Relaxed structures: Mg2Si

In Mg2Si, one Si atom in 18 (site 2 of 2) was replaced by Al or As. All runs used one cell of 54 atoms, in which the atoms and the lattice relaxed.

Mg2Si (P-62m), relaxed in PBEsol:
{"group": "P-62m", "cell": {"a": 7.015, "c": 4.083}, "sites": [["Mg", "3f", 0, 0.2556, 0], ["Mg", "3g", 0, 0.5935, 0.5], ["Si", "1b", 0, 0, 0.5], ["Si", "2c", "1/3", "2/3", 0]]}

Mg2Si (P-62m), relaxed in HSE06:
{"group": "P-62m", "cell": {"a": 7.015, "c": 4.116}, "sites": [["Mg", "3f", 0, 0.5938, 0], ["Mg", "3g", 0, 0.2558, 0.5], ["Si", "1a", 0, 0, 0], ["Si", "2d", "1/3", "2/3", 0.5]]}

Mg2Si (P-62m), relaxed in HISS:
{"group": "P-62m", "cell": {"a": 7.003, "c": 4.116}, "sites": [["Mg", "3f", 0, 0.2557, 0], ["Mg", "3g", 0, 0.5937, 0.5], ["Si", "1b", 0, 0, 0.5], ["Si", "2c", "1/3", "2/3", 0]]}

Al substituting for Si (site 2 of 2) in Mg2Si (P-62m), 1 in 18, relaxed in PBEsol:
{"group": "R3", "cell": {"a": 12.257, "c": 24.223}, "sites": [["Al", "3a", 0, 0, 0.9157], ["Mg", "9b", 0.0618, 0.1997, 0.1656], ["Mg", "9b", 0.0624, 0.1947, 0.5001], ["Mg", "9b", 0.0624, 0.1972, 0.6685], ["Mg", "9b", 0.0627, 0.1981, 0.3331], ["Mg", "9b", 0.0673, 0.2114, 0.9988], ["Mg", "9b", 0.0685, 0.2133, 0.8341], ["Mg", "9b", 0.166, 0.7541, 0.5833], ["Mg", "9b", 0.1709, 0.7496, 0.9164], ["Mg", "9b", 0.1712, 0.7502, 0.7476], ["Mg", "9b", 0.1715, 0.7523, 0.4195], ["Mg", "9b", 0.1722, 0.7523, 0.083], ["Mg", "9b", 0.1725, 0.7535, 0.2505], ["Si", "3a", 0, 0, 0.0707], ["Si", "3a", 0, 0, 0.2461], ["Si", "3a", 0, 0, 0.4163], ["Si", "3a", 0, 0, 0.5873], ["Si", "3a", 0, 0, 0.7628], ["Si", "9b", 0.0002, 0.3338, 0.4165], ["Si", "9b", 0.0006, 0.3326, 0.25], ["Si", "9b", 0.0014, 0.6627, 0.8329], ["Si", "9b", 0.0045, 0.671, 0.3339]]}

Al substituting for Si (site 2 of 2) in Mg2Si (P-62m), 1 in 18, relaxed in HSE06:
{"group": "R3", "cell": {"a": 12.245, "c": 24.531}, "sites": [["Al", "3a", 0, 0, 0.2469], ["Mg", "9b", 0.0617, 0.2073, 0.5008], ["Mg", "9b", 0.0624, 0.1953, 0.833], ["Mg", "9b", 0.0627, 0.2019, 0.0014], ["Mg", "9b", 0.0628, 0.2011, 0.6668], ["Mg", "9b", 0.0678, 0.2154, 0.3314], ["Mg", "9b", 0.0694, 0.2171, 0.1679], ["Mg", "9b", 0.1647, 0.7525, 0.9162], ["Mg", "9b", 0.1702, 0.748, 0.2498], ["Mg", "9b", 0.1716, 0.751, 0.7539], ["Mg", "9b", 0.172, 0.7522, 0.416], ["Mg", "9b", 0.1723, 0.7484, 0.0804], ["Mg", "9b", 0.173, 0.7534, 0.5844], ["Si", "3a", 0, 0, 0.1018], ["Si", "3a", 0, 0, 0.3947], ["Si", "3a", 0, 0, 0.5771], ["Si", "3a", 0, 0, 0.7493], ["Si", "3a", 0, 0, 0.922], ["Si", "9b", 0.0002, 0.3345, 0.7503], ["Si", "9b", 0.0006, 0.3339, 0.2505], ["Si", "9b", 0.0018, 0.6605, 0.1661], ["Si", "9b", 0.0061, 0.672, 0.6674]]}

As substituting for Si (site 2 of 2) in Mg2Si (P-62m), 1 in 18, relaxed in PBEsol:
{"group": "R3", "cell": {"a": 12.13, "c": 24.595}, "sites": [["As", "3a", 0, 0, 0.2501], ["Mg", "9b", 0.0612, 0.1955, 0.6667], ["Mg", "9b", 0.0614, 0.1956, 0.4997], ["Mg", "9b", 0.0621, 0.1965, 0.0001], ["Mg", "9b", 0.0622, 0.2031, 0.165], ["Mg", "9b", 0.0623, 0.1971, 0.8335], ["Mg", "9b", 0.0627, 0.2038, 0.3349], ["Mg", "9b", 0.1695, 0.7516, 0.9168], ["Mg", "9b", 0.1701, 0.7516, 0.75], ["Mg", "9b", 0.1703, 0.7508, 0.4172], ["Mg", "9b", 0.1706, 0.7517, 0.0828], ["Mg", "9b", 0.1708, 0.7516, 0.2499], ["Mg", "9b", 0.1713, 0.7532, 0.5833], ["Si", "3a", 0, 0, 0.0848], ["Si", "3a", 0, 0, 0.4149], ["Si", "3a", 0, 0, 0.583], ["Si", "3a", 0, 0, 0.7503], ["Si", "3a", 0, 0, 0.917], ["Si", "9b", 0.0001, 0.3316, 0.25], ["Si", "9b", 0.0004, 0.6661, 0.8336], ["Si", "9b", 0.0006, 0.667, 0.3331], ["Si", "9b", 0.001, 0.3343, 0.4167]]}

As substituting for Si (site 2 of 2) in Mg2Si (P-62m), 1 in 18, relaxed in r2SCAN:
{"group": "R3", "cell": {"a": 12.141, "c": 24.725}, "sites": [["As", "3a", 0, 0, 0.25], ["Mg", "9b", 0.0611, 0.195, 0.6667], ["Mg", "9b", 0.0612, 0.1951, 0.4996], ["Mg", "9b", 0.0624, 0.1965, 0.0001], ["Mg", "9b", 0.0624, 0.2045, 0.1648], ["Mg", "9b", 0.0626, 0.197, 0.8336], ["Mg", "9b", 0.0628, 0.2051, 0.3351], ["Mg", "9b", 0.1697, 0.7513, 0.9168], ["Mg", "9b", 0.1702, 0.7516, 0.75], ["Mg", "9b", 0.1706, 0.751, 0.4174], ["Mg", "9b", 0.1707, 0.7515, 0.0827], ["Mg", "9b", 0.1712, 0.7516, 0.2498], ["Mg", "9b", 0.1717, 0.7537, 0.5834], ["Si", "3a", 0, 0, 0.085], ["Si", "3a", 0, 0, 0.4146], ["Si", "3a", 0, 0, 0.5829], ["Si", "3a", 0, 0, 0.7505], ["Si", "3a", 0, 0, 0.9171], ["Si", "9b", 0.0002, 0.3313, 0.25], ["Si", "9b", 0.0002, 0.6659, 0.8336], ["Si", "9b", 0.0008, 0.3341, 0.4167], ["Si", "9b", 0.0009, 0.6672, 0.3331]]}

As substituting for Si (site 2 of 2) in Mg2Si (P-62m), 1 in 18, relaxed in HSE06:
{"group": "R3", "cell": {"a": 12.143, "c": 24.751}, "sites": [["As", "3a", 0, 0, 0.2501], ["Mg", "9b", 0.0614, 0.1953, 0.6667], ["Mg", "9b", 0.0616, 0.1955, 0.4996], ["Mg", "9b", 0.0625, 0.2043, 0.1649], ["Mg", "9b", 0.0625, 0.1966, 0.0001], ["Mg", "9b", 0.0627, 0.1971, 0.8336], ["Mg", "9b", 0.0629, 0.2049, 0.335], ["Mg", "9b", 0.1696, 0.7514, 0.9168], ["Mg", "9b", 0.1703, 0.7517, 0.75], ["Mg", "9b", 0.1706, 0.751, 0.4173], ["Mg", "9b", 0.1707, 0.7516, 0.0827], ["Mg", "9b", 0.171, 0.7516, 0.2498], ["Mg", "9b", 0.1718, 0.7538, 0.5834], ["Si", "3a", 0, 0, 0.085], ["Si", "3a", 0, 0, 0.4146], ["Si", "3a", 0, 0, 0.5829], ["Si", "3a", 0, 0, 0.7504], ["Si", "3a", 0, 0, 0.9171], ["Si", "9b", 0.0002, 0.666, 0.8336], ["Si", "9b", 0.0002, 0.3312, 0.25], ["Si", "9b", 0.0008, 0.667, 0.3331], ["Si", "9b", 0.0009, 0.3341, 0.4167]]}

As substituting for Si (site 2 of 2) in Mg2Si (P-62m), 1 in 18, relaxed in HISS:
{"group": "R3", "cell": {"a": 12.101, "c": 24.84}, "sites": [["As", "3a", 0, 0, 0.9167], ["Mg", "9b", 0.0607, 0.195, 0.3334], ["Mg", "9b", 0.0608, 0.1954, 0.1662], ["Mg", "9b", 0.0619, 0.2049, 0.8315], ["Mg", "9b", 0.0621, 0.1967, 0.6668], ["Mg", "9b", 0.0623, 0.1972, 0.5002], ["Mg", "9b", 0.0623, 0.2057, 0.0017], ["Mg", "9b", 0.1695, 0.751, 0.5835], ["Mg", "9b", 0.1702, 0.7516, 0.4167], ["Mg", "9b", 0.1705, 0.7513, 0.7493], ["Mg", "9b", 0.1705, 0.751, 0.084], ["Mg", "9b", 0.1708, 0.7513, 0.9165], ["Mg", "9b", 0.1719, 0.7542, 0.25], ["Si", "3a", 0, 0, 0.081], ["Si", "3a", 0, 0, 0.2494], ["Si", "3a", 0, 0, 0.4171], ["Si", "3a", 0, 0, 0.5838], ["Si", "3a", 0, 0, 0.7519], ["Si", "9b", 0.0006, 0.3309, 0.9167], ["Si", "9b", 0.0007, 0.6674, 0.8336], ["Si", "9b", 0.0008, 0.334, 0.0834], ["Si", "9b", 0.0009, 0.6668, 0.9998]]}
